Relaxed structures: Ba2LaRuO6

In Ba2LaRuO6, one Ru atom in 4 was replaced by Br or Zr. All runs used one cell of 40 atoms, in which the atoms and the lattice relaxed.

Br substituting for Ru in Ba2LaRuO6 (P-1), 1 in 4, spin-polarized, not the ground state, relaxed in r2SCAN:
{"group": "P-1", "cell": {"a": 8.589, "b": 8.59, "c": 10.46, "alpha": 113.56, "beta": 114.18, "gamma": 90.7}, "sites": [["Ba", "2i", 0.1245, 0.1276, 0.2513], ["Ba", "2i", 0.1271, 0.6203, 0.2473], ["Ba", "2i", 0.3762, 0.878, 0.7541], ["Ba", "2i", 0.3772, 0.3741, 0.7487], ["Br", "1b", 0, 0, 0.5], ["La", "1f", 0.5, 0, 0.5], ["La", "1g", 0, 0.5, 0.5], ["La", "2i", 0.2503, 0.2503, 0.0006], ["O", "2i", 0.0086, 0.7326, 0.9711], ["O", "2i", 0.0156, 0.7844, 0.5313], ["O", "2i", 0.0855, 0.1435, 0.7302], ["O", "2i", 0.1638, 0.6107, 0.7742], ["O", "2i", 0.2374, 0.9632, 0.9723], ["O", "2i", 0.2469, 0.0204, 0.5314], ["O", "2i", 0.2592, 0.4815, 0.472], ["O", "2i", 0.2634, 0.5375, 0.0288], ["O", "2i", 0.3358, 0.889, 0.2258], ["O", "2i", 0.4132, 0.3615, 0.2737], ["O", "2i", 0.486, 0.7128, 0.472], ["O", "2i", 0.4909, 0.7671, 0.0278], ["Ru", "1h", 0.5, 0.5, 0.5], ["Ru", "2i", 0.2499, 0.7499, 0]]}

Br substituting for Ru in Ba2LaRuO6 (P-1), 1 in 4, spin-polarized, not the ground state, relaxed in PBEsol:
{"group": "P-1", "cell": {"a": 8.523, "b": 8.523, "c": 10.359, "alpha": 114.22, "beta": 113.31, "gamma": 90.88}, "sites": [["Ba", "2i", 0.1189, 0.6282, 0.2466], ["Ba", "2i", 0.1258, 0.1216, 0.2516], ["Ba", "2i", 0.3714, 0.3759, 0.7484], ["Ba", "2i", 0.3786, 0.8763, 0.7553], ["Br", "1h", 0.5, 0.5, 0.5], ["La", "1f", 0.5, 0, 0.5], ["La", "1g", 0, 0.5, 0.5], ["La", "2i", 0.25, 0.2502, 0.0001], ["O", "2i", 0.022, 0.2429, 0.5313], ["O", "2i", 0.0388, 0.7661, 0.0326], ["O", "2i", 0.1079, 0.6668, 0.774], ["O", "2i", 0.1409, 0.0842, 0.7266], ["O", "2i", 0.2116, 0.9833, 0.4684], ["O", "2i", 0.2292, 0.5064, 0.9676], ["O", "2i", 0.2706, 0.9931, 0.0311], ["O", "2i", 0.2863, 0.5188, 0.5362], ["O", "2i", 0.3532, 0.4186, 0.2699], ["O", "2i", 0.3918, 0.8328, 0.226], ["O", "2i", 0.4619, 0.7348, 0.9686], ["O", "2i", 0.4753, 0.2504, 0.4642], ["Ru", "1b", 0, 0, 0.5], ["Ru", "2i", 0.2499, 0.7499, 0]]}

Zr substituting for Ru in Ba2LaRuO6 (P-1), 1 in 4, spin-polarized, not the ground state, relaxed in r2SCAN:
{"group": "P-1", "cell": {"a": 8.581, "b": 8.679, "c": 10.451, "alpha": 113.66, "beta": 114.01, "gamma": 90.41}, "sites": [["Ba", "2i", 0.1198, 0.1241, 0.2507], ["Ba", "2i", 0.1287, 0.6175, 0.2465], ["Ba", "2i", 0.3775, 0.8759, 0.7511], ["Ba", "2i", 0.3861, 0.3786, 0.7518], ["La", "1f", 0.5, 0, 0.5], ["La", "1g", 0, 0.5, 0.5], ["La", "2i", 0.247, 0.2476, 0.9956], ["O", "2i", 0.0059, 0.7285, 0.9598], ["O", "2i", 0.0331, 0.7816, 0.5383], ["O", "2i", 0.056, 0.1425, 0.7372], ["O", "2i", 0.1726, 0.6163, 0.7768], ["O", "2i", 0.2394, 0.9655, 0.9779], ["O", "2i", 0.2603, 0.534, 0.0226], ["O", "2i", 0.2624, 0.4696, 0.4709], ["O", "2i", 0.267, 0.0491, 0.5609], ["O", "2i", 0.3225, 0.8776, 0.2214], ["O", "2i", 0.4179, 0.3754, 0.2761], ["O", "2i", 0.4772, 0.7172, 0.4824], ["O", "2i", 0.4905, 0.769, 0.0324], ["Ru", "1h", 0.5, 0.5, 0.5], ["Ru", "2i", 0.2489, 0.7491, 0.999], ["Zr", "1b", 0, 0, 0.5]]}

Zr substituting for Ru in Ba2LaRuO6 (P-1), 1 in 4, spin-polarized, not the ground state, relaxed in PBEsol:
{"group": "P-1", "cell": {"a": 8.535, "b": 8.583, "c": 10.372, "alpha": 113.34, "beta": 114.21, "gamma": 90.66}, "sites": [["Ba", "2i", 0.1187, 0.1254, 0.252], ["Ba", "2i", 0.1283, 0.6131, 0.2455], ["Ba", "2i", 0.3793, 0.8782, 0.7522], ["Ba", "2i", 0.3873, 0.3788, 0.7507], ["La", "1f", 0.5, 0, 0.5], ["La", "1g", 0, 0.5, 0.5], ["La", "2i", 0.2467, 0.2473, 0.9948], ["O", "2i", 0.0051, 0.7324, 0.9606], ["O", "2i", 0.0366, 0.7877, 0.5507], ["O", "2i", 0.0555, 0.1515, 0.7363], ["O", "2i", 0.17, 0.6076, 0.7767], ["O", "2i", 0.2408, 0.9618, 0.9708], ["O", "2i", 0.2597, 0.5376, 0.03], ["O", "2i", 0.2607, 0.4696, 0.4714], ["O", "2i", 0.2682, 0.0504, 0.5622], ["O", "2i", 0.3245, 0.8852, 0.2222], ["O", "2i", 0.416, 0.3696, 0.2753], ["O", "2i", 0.4756, 0.7144, 0.4764], ["O", "2i", 0.4916, 0.7662, 0.0326], ["Ru", "1h", 0.5, 0.5, 0.5], ["Ru", "2i", 0.2489, 0.7491, 0.9992], ["Zr", "1b", 0, 0, 0.5]]}
